Relaxed structures from a DFT study of Te on As's site in AlAs (F-43m)

They can include metastable forms and reference structures, such as a clean host or a free molecule. Learned potentials proposed many of the starting structures, and made any amorphous part.

A periodic cell (Al27As26Te, charge +1), relaxed in r2SCAN:
54
Lattice="-8.5181 0 8.5181 0 8.5181 8.5181 -8.5181 8.5181 0" pbc="T T T"
Al -2.841 5.669 2.843
Al -0.128 2.959 2.947
Al -5.557 8.388 2.96
As -4.258 4.247 4.256
As -7.118 7.068 4.272
As -9.956 9.912 4.269
Al -5.671 5.668 5.673
Al -0.014 5.667 5.671
Al -8.513 8.518 5.69
Al -2.849 8.504 5.665
Al -11.358 11.35 5.676
Al -5.689 11.351 5.692
As -7.132 4.275 7.068
As -9.948 7.098 7.085
As -4.261 7.092 7.092
As -12.766 9.911 7.076
As -7.099 9.932 7.101
As -9.938 12.765 7.094
Al -5.57 2.959 8.386
Al -0.141 8.385 8.374
Al -8.522 5.701 8.511
Al -2.845 5.666 8.502
Al -11.345 8.517 8.519
Al -5.677 8.511 8.51
Al -8.52 11.351 8.513
Al -2.867 11.351 8.51
Al -5.691 14.174 8.519
As -9.964 4.276 9.902
As -12.762 7.069 9.915
As -7.103 7.105 9.928
Te -15.627 9.914 9.924
As -9.933 9.932 9.932
As -4.267 9.931 9.929
As -7.096 12.757 9.935
As -9.96 15.587 9.944
As -12.767 12.789 9.951
Al -5.689 5.696 11.344
Al -2.857 8.516 11.343
Al -11.342 11.351 11.343
Al -8.513 14.173 11.341
Al -8.523 8.511 11.353
Al -5.675 11.348 11.356
As -9.94 7.093 12.77
As -7.104 9.931 12.763
As -12.764 9.96 12.787
As -15.599 12.79 12.785
As -9.945 12.781 12.767
As -12.781 15.616 12.768
Al -5.69 8.516 14.173
Al -8.523 11.35 14.164
Al -11.364 14.198 14.186
As -9.967 9.956 15.583
As -12.782 12.782 15.606
As -15.606 15.589 15.591

A periodic cell (Al27As26Te, charge -1), relaxed in r2SCAN:
54
Lattice="-8.5181 0 8.5181 0 8.5181 8.5181 -8.5181 8.5181 0" pbc="T T T"
Al -5.673 2.87 2.84
Al -2.849 0.017 2.854
Al -0.043 2.923 2.909
Al -5.578 8.488 2.938
As -4.248 4.29 4.265
As -7.102 7.099 4.262
As -9.944 9.955 4.274
Al -5.661 0.016 5.665
Al -8.512 2.852 5.672
Al -11.352 5.678 5.679
Al -5.68 5.701 5.691
Al -0.026 5.717 5.706
Al -8.511 8.531 5.683
Al -11.344 11.375 5.689
Al -2.692 8.389 5.82
As -7.101 4.282 7.081
As -9.934 7.109 7.097
As -4.313 7.097 7.137
As -12.759 9.953 7.087
As -7.093 9.954 7.1
As -9.931 12.772 7.102
Al -0.751 7.769 7.765
Al -11.359 2.852 8.521
Al -5.607 2.923 8.467
Al -8.512 5.688 8.521
Al -2.81 5.714 8.492
Al -11.35 8.53 8.521
Al -5.695 8.525 8.527
Al -8.524 11.362 8.51
Te -15.705 9.845 9.842
As -9.949 4.28 9.935
As -12.771 7.1 9.932
As -7.088 7.101 9.943
As -9.934 9.954 9.939
As -4.266 9.956 9.945
As -7.103 12.8 9.928
As -12.755 12.783 9.956
As -9.994 15.602 10.006
Al -8.505 8.526 11.335
Al -11.341 5.702 11.352
Al -11.365 11.336 11.389
Al -14.186 14.184 11.367
Al -8.533 14.205 11.351
As -9.895 7.1 12.717
As -7.087 9.956 12.765
As -15.595 12.785 12.8
As -9.93 12.781 12.775
As -12.767 15.632 12.784
As -12.68 9.88 12.873
Al -14.162 11.337 14.187
As -9.919 10.047 15.631
As -12.773 12.782 15.622
As -15.547 15.603 15.558
Al -14.199 14.206 17.018

A periodic cell (Al64As63Te, charge +1), relaxed in r2SCAN:
128
Lattice="-11.3574 0 11.3574 0 11.3574 11.3574 -11.3574 11.3574 0" pbc="T T T"
Al -5.685 2.843 2.843
Al -8.514 5.671 2.843
Al -2.858 5.696 2.846
Al -5.663 8.501 2.847
Al -0.129 2.972 2.966
Al -8.387 11.229 2.972
As -4.26 4.26 4.259
As -7.098 7.097 4.26
As -9.952 9.914 4.284
As -12.801 12.764 4.282
Al -8.515 2.843 5.671
Al -2.856 2.845 5.695
Al -5.678 5.678 5.68
Al -0.008 5.696 5.695
Al -14.198 8.52 5.678
Al -8.51 8.501 5.695
Al -2.842 8.515 5.679
Al -5.662 11.349 5.696
Al -11.354 11.362 5.701
Al -8.521 14.195 5.702
As -7.098 4.26 7.097
As -9.945 7.1 7.097
As -4.259 7.097 7.098
As -12.78 9.939 7.1
As -7.098 9.938 7.1
As -15.617 12.772 7.098
As -9.938 12.779 7.111
As -12.778 15.617 7.099
Al -5.663 2.845 8.502
Al -14.2 5.683 8.515
Al -8.512 5.696 8.5
Al -2.841 5.677 8.517
Al -17.037 8.52 8.517
Al -11.356 8.522 8.519
Al -5.678 8.515 8.516
Al -0.01 8.5 8.5
Al -2.858 11.349 8.499
Al -14.195 11.36 8.52
Al -8.514 11.354 8.524
Al -11.361 14.201 8.525
Al -5.682 14.197 8.519
Al -8.521 17.035 8.52
As -9.957 4.286 9.911
As -12.781 7.105 9.934
As -7.099 7.1 9.936
As -15.616 9.939 9.936
As -9.939 9.941 9.938
As -4.262 9.937 9.935
As -18.434 12.764 9.914
As -12.777 12.778 9.939
As -7.099 12.78 9.937
As -15.617 15.617 9.937
As -9.936 15.617 9.938
As -12.779 18.454 9.936
Al -8.392 2.972 11.227
Al -0.134 11.229 11.223
Al -5.663 5.696 11.35
Al -2.857 8.5 11.348
Al -11.357 5.705 11.358
Al -14.196 8.522 11.359
Al -8.515 8.526 11.353
Al -17.015 11.361 11.361
Al -11.356 11.36 11.359
Al -5.686 11.354 11.352
Al -14.191 14.201 11.354
Al -8.519 14.195 11.359
Al -2.866 14.196 11.358
Al -11.361 17.029 11.354
Al -5.682 17.035 11.358
Al -8.522 19.853 11.36
As -12.804 4.286 12.759
As -15.618 7.1 12.77
As -9.939 7.114 12.776
As -18.432 9.914 12.763
As -12.778 9.941 12.776
As -7.099 9.94 12.777
Te -21.296 12.775 12.777
As -15.605 12.779 12.777
As -9.938 12.779 12.777
As -4.272 12.779 12.776
As -18.433 15.643 12.792
As -12.777 15.617 12.779
As -7.099 15.617 12.776
As -9.938 18.444 12.777
As -15.617 18.458 12.782
As -12.803 21.271 12.79
Al -8.522 5.704 14.193
Al -11.362 8.526 14.2
Al -5.681 8.521 14.194
Al -14.191 11.354 14.201
Al -8.52 11.359 14.195
Al -2.862 11.361 14.192
Al -17.013 14.195 14.194
Al -11.357 14.195 14.195
Al -14.195 17.035 14.194
Al -11.354 19.853 14.193
As -12.779 7.101 15.616
As -15.616 9.938 15.618
As -9.938 9.94 15.615
As -18.43 12.795 15.643
As -12.778 12.78 15.616
As -7.099 12.777 15.615
As -21.28 15.644 15.641
As -15.616 15.622 15.618
As -9.939 15.617 15.616
As -18.455 18.462 15.618
As -12.78 18.456 15.618
As -15.619 21.296 15.617
Al -8.521 8.521 17.034
Al -11.363 11.354 17.029
Al -5.681 11.36 17.033
Al -14.196 14.197 17.032
Al -17.036 17.04 17.036
Al -11.357 17.035 17.032
As -9.939 12.779 18.442
As -12.78 9.937 18.453
As -15.618 12.786 18.455
As -18.454 15.623 18.457
As -12.782 15.623 18.451
As -21.29 18.458 18.456
As -15.618 18.461 18.455
As -18.455 21.296 18.453
Al -11.357 14.195 19.849
Al -8.523 11.361 19.852
As -12.806 12.796 21.266
As -15.62 15.623 21.291
As -18.455 18.456 21.292
As -21.282 21.271 21.269

A periodic cell (Al27As26Te, charge +1), relaxed in HSE06:
54
Lattice="-8.5181 0 8.5181 0 8.5181 8.5181 -8.5181 8.5181 0" pbc="T T T"
Al -2.844 5.667 2.839
Al -0.121 2.954 2.946
Al -5.561 8.393 2.955
As -4.261 4.249 4.254
As -7.115 7.077 4.268
As -9.955 9.918 4.265
Al -2.841 2.831 5.673
Al -5.676 5.667 5.671
Al -0.013 5.667 5.671
Al -8.515 8.517 5.687
Al -2.845 8.498 5.67
Al -5.688 11.347 5.689
As -7.125 4.272 7.071
As -9.945 7.1 7.088
As -4.266 7.092 7.091
As -12.768 9.919 7.077
As -7.1 9.933 7.097
As -9.94 12.766 7.093
Al -5.572 2.953 8.393
Al -0.13 8.393 8.383
Al -8.521 5.693 8.512
Al -2.844 5.667 8.502
Al -11.348 8.517 8.517
Al -5.681 8.51 8.511
Al -8.52 11.347 8.512
Al -2.865 11.348 8.512
Al -5.688 14.173 8.518
As -9.96 4.272 9.908
As -12.764 7.077 9.918
As -7.104 7.101 9.928
Te -15.622 9.924 9.931
As -9.937 9.933 9.932
As -4.268 9.934 9.93
As -12.767 12.79 9.947
As -7.101 12.764 9.931
As -9.958 15.592 9.943
Al -5.688 5.691 11.345
Al -2.858 8.515 11.344
Al -11.346 11.347 11.344
Al -8.515 14.173 11.344
Al -8.522 8.51 11.35
Al -5.68 11.349 11.352
As -9.941 7.092 12.766
As -7.103 9.934 12.763
As -12.763 9.951 12.788
As -15.603 12.79 12.786
As -9.947 12.779 12.768
As -12.782 15.615 12.769
Al -5.69 8.516 14.174
Al -8.52 11.348 14.166
Al -11.363 14.196 14.188
As -9.964 9.955 15.586
As -12.782 12.779 15.604
As -15.608 15.592 15.591

A periodic cell (Al27As26Te, charge -1), relaxed in HSE06:
54
Lattice="-8.5181 0 8.5181 0 8.5181 8.5181 -8.5181 8.5181 0" pbc="T T T"
Al -5.675 2.861 2.839
Al -2.854 0.02 2.858
Al -0.018 2.91 2.896
Al -5.589 8.514 2.926
As -4.251 4.282 4.264
As -7.096 7.106 4.253
As -9.936 9.957 4.266
Al -5.657 0.019 5.661
Al -8.511 2.856 5.671
Al -11.35 5.676 5.681
Al -5.68 5.7 5.689
Al -0.022 5.725 5.713
Al -8.509 8.53 5.68
Al -11.345 11.367 5.688
Al -2.681 8.397 5.83
As -7.094 4.276 7.086
As -9.933 7.11 7.099
As -4.306 7.1 7.136
As -12.766 9.956 7.095
As -7.092 9.957 7.094
As -9.935 12.777 7.098
Al -0.745 7.772 7.771
Al -11.36 2.856 8.522
Al -5.62 2.91 8.492
Al -8.512 5.684 8.521
Al -2.803 5.722 8.497
Al -11.352 8.53 8.524
Al -5.699 8.524 8.523
Al -8.528 11.361 8.505
Te -15.743 9.805 9.805
As -9.944 4.274 9.941
As -12.779 7.106 9.938
As -7.089 7.097 9.943
As -9.94 9.958 9.94
As -4.267 9.952 9.938
As -7.105 12.792 9.927
As -12.753 12.786 9.953
As -9.988 15.615 10.013
Al -8.508 8.525 11.331
Al -8.528 14.205 11.348
Al -11.343 5.7 11.353
Al -11.373 11.337 11.391
Al -14.186 14.18 11.366
As -9.895 7.101 12.722
As -7.093 9.953 12.765
As -15.598 12.788 12.802
As -9.929 12.784 12.771
As -12.765 15.627 12.786
As -12.676 9.874 12.877
Al -14.16 11.339 14.18
As -9.904 10.053 15.646
As -12.778 12.785 15.623
As -15.54 15.616 15.564
Al -14.202 14.207 17.023

A periodic cell (Al27As26Te, net moment 1 μB), relaxed in HSE06:
54
Lattice="-8.5181 0 8.5181 0 8.5181 8.5181 -8.5181 8.5181 0" pbc="T T T"
Al -5.669 2.828 2.843
Al -2.841 5.667 2.846
Al -0.129 2.966 2.952
Al -5.539 8.375 2.978
As -4.254 4.25 4.26
As -7.119 7.069 4.278
As -9.951 9.919 4.259
Al -5.664 5.666 5.675
Al -0.023 5.668 5.668
Al -8.524 8.516 5.683
Al -2.845 8.491 5.67
Al -11.36 11.338 5.673
Al -5.68 11.35 5.691
As -7.134 4.274 7.068
As -9.952 7.104 7.08
As -4.268 7.096 7.098
As -12.773 9.919 7.083
As -7.103 9.931 7.096
As -9.947 12.768 7.085
Al -5.562 2.966 8.387
Al -0.147 8.381 8.367
Al -8.534 5.691 8.502
Al -2.845 5.667 8.497
Al -11.35 8.516 8.512
Al -5.679 8.511 8.511
Al -8.531 11.347 8.503
Al -2.865 11.35 8.507
Al -5.687 14.177 8.518
As -9.964 4.276 9.899
As -12.758 7.073 9.916
As -7.105 7.095 9.927
Te -15.618 9.912 9.933
As -9.937 9.934 9.926
As -4.267 9.934 9.931
As -7.1 12.755 9.932
As -9.963 15.591 9.943
As -12.762 12.794 9.956
Al -8.526 8.512 11.348
Al -2.855 8.516 11.347
Al -11.344 11.348 11.348
Al -8.518 14.177 11.342
Al -5.677 5.69 11.353
As -9.937 7.098 12.76
As -7.103 9.932 12.764
As -12.755 9.961 12.797
As -15.596 12.793 12.79
As -9.941 12.783 12.76
As -12.776 15.622 12.774
Al -5.682 8.516 14.177
Al -8.53 11.35 14.165
Al -11.364 14.19 14.186
As -9.97 9.961 15.579
As -12.787 12.783 15.612
As -15.606 15.589 15.586

A periodic cell (Al27As26Te, charge +1), relaxed in DD-RSH-CAM:
54
Lattice="-8.5181 0 8.5181 0 8.5181 8.5181 -8.5181 8.5181 0" pbc="T T T"
Al -2.844 5.667 2.838
Al -0.119 2.952 2.943
Al -5.562 8.395 2.953
As -4.261 4.249 4.254
As -7.115 7.077 4.268
As -9.954 9.918 4.264
Al -5.676 5.667 5.671
Al -0.013 5.667 5.671
Al -8.515 8.517 5.687
Al -2.845 8.499 5.67
Al -11.359 11.348 5.673
Al -5.688 11.347 5.689
As -7.126 4.272 7.072
As -9.945 7.1 7.088
As -4.266 7.092 7.091
As -12.769 9.919 7.077
As -7.1 9.933 7.097
As -9.94 12.766 7.093
Al -5.574 2.951 8.395
Al -0.128 8.395 8.385
Al -8.521 5.693 8.512
Al -2.844 5.667 8.503
Al -11.348 8.517 8.517
Al -5.681 8.51 8.511
Al -8.521 11.347 8.512
Al -2.865 11.348 8.512
Al -5.689 14.173 8.518
As -9.96 4.272 9.907
As -12.765 7.077 9.918
As -7.104 7.101 9.928
Te -15.622 9.924 9.931
As -9.937 9.933 9.932
As -4.269 9.934 9.93
As -12.767 12.789 9.947
As -7.101 12.764 9.931
As -9.957 15.593 9.943
Al -5.688 5.691 11.345
Al -2.857 8.515 11.344
Al -11.345 11.347 11.344
Al -8.514 14.173 11.344
Al -8.522 8.51 11.351
Al -5.68 11.349 11.352
As -9.941 7.092 12.767
As -7.103 9.934 12.762
As -12.763 9.952 12.788
As -15.603 12.79 12.785
As -9.947 12.779 12.768
As -12.782 15.615 12.769
Al -5.69 8.516 14.174
Al -8.52 11.348 14.166
Al -11.363 14.196 14.188
As -9.964 9.956 15.586
As -12.782 12.78 15.604
As -15.607 15.592 15.592

A periodic cell (Al27As26Te, charge -1), relaxed in DD-RSH-CAM:
54
Lattice="-8.5181 0 8.5181 0 8.5181 8.5181 -8.5181 8.5181 0" pbc="T T T"
Al -5.675 2.861 2.839
Al -2.854 0.021 2.859
Al -0.017 2.906 2.892
Al -5.592 8.515 2.923
As -4.25 4.282 4.264
As -7.095 7.106 4.253
As -9.935 9.958 4.266
Al -5.656 0.02 5.661
Al -8.51 2.855 5.671
Al -11.35 5.675 5.682
Al -5.678 5.701 5.69
Al -0.016 5.721 5.71
Al -8.509 8.53 5.68
Al -11.343 11.369 5.689
Al -2.686 8.405 5.825
As -7.094 4.276 7.086
As -9.933 7.11 7.099
As -4.301 7.101 7.138
As -12.766 9.957 7.095
As -7.093 9.958 7.094
As -9.934 12.783 7.099
Al -0.744 7.77 7.772
Al -11.36 2.855 8.523
Al -5.624 2.907 8.493
Al -8.513 5.683 8.521
Al -2.806 5.717 8.503
Al -11.353 8.53 8.523
Al -5.699 8.523 8.523
Al -8.528 11.361 8.505
Te -15.748 9.8 9.799
As -9.945 4.274 9.941
As -12.779 7.107 9.939
As -7.089 7.097 9.942
As -9.94 9.959 9.94
As -4.267 9.952 9.939
As -7.105 12.791 9.926
As -12.757 12.783 9.954
As -9.989 15.616 10.013
Al -8.508 8.525 11.332
Al -8.527 14.205 11.348
Al -11.342 5.701 11.355
Al -11.372 11.338 11.391
Al -14.185 14.181 11.367
As -9.894 7.103 12.727
As -7.093 9.952 12.765
As -15.596 12.785 12.798
As -9.928 12.784 12.771
As -12.765 15.628 12.786
As -12.68 9.877 12.874
Al -14.16 11.339 14.181
As -9.903 10.051 15.647
As -12.777 12.785 15.624
As -15.54 15.616 15.563
Al -14.201 14.206 17.024

A periodic cell (Al27As26Te, net moment 1 μB), relaxed in DD-RSH-CAM:
54
Lattice="-8.5181 0 8.5181 0 8.5181 8.5181 -8.5181 8.5181 0" pbc="T T T"
Al -5.669 2.828 2.843
Al -2.841 5.667 2.846
Al -0.129 2.966 2.952
Al -5.539 8.375 2.978
As -4.254 4.25 4.26
As -7.119 7.069 4.278
As -9.951 9.919 4.259
Al -5.664 5.666 5.675
Al -0.023 5.668 5.668
Al -8.524 8.516 5.683
Al -2.845 8.491 5.67
Al -11.36 11.338 5.673
Al -5.68 11.35 5.691
As -7.134 4.274 7.068
As -9.952 7.104 7.08
As -4.268 7.096 7.098
As -12.773 9.919 7.083
As -7.103 9.931 7.096
As -9.947 12.768 7.085
Al -5.562 2.966 8.387
Al -0.147 8.381 8.367
Al -8.534 5.691 8.502
Al -2.845 5.667 8.497
Al -11.35 8.516 8.512
Al -5.679 8.511 8.511
Al -8.531 11.347 8.503
Al -2.865 11.35 8.507
Al -5.687 14.177 8.518
As -9.964 4.276 9.899
As -12.758 7.073 9.916
As -7.105 7.095 9.927
Te -15.618 9.912 9.933
As -9.937 9.934 9.926
As -4.267 9.934 9.931
As -7.1 12.755 9.932
As -9.963 15.591 9.943
As -12.762 12.794 9.956
Al -8.526 8.512 11.348
Al -2.855 8.516 11.347
Al -11.344 11.348 11.348
Al -8.518 14.177 11.342
Al -5.677 5.69 11.353
As -9.937 7.098 12.76
As -7.103 9.932 12.764
As -12.755 9.961 12.797
As -15.596 12.793 12.79
As -9.941 12.783 12.76
As -12.776 15.622 12.774
Al -5.682 8.516 14.177
Al -8.53 11.35 14.165
Al -11.364 14.19 14.186
As -9.97 9.961 15.579
As -12.787 12.783 15.612
As -15.606 15.589 15.586
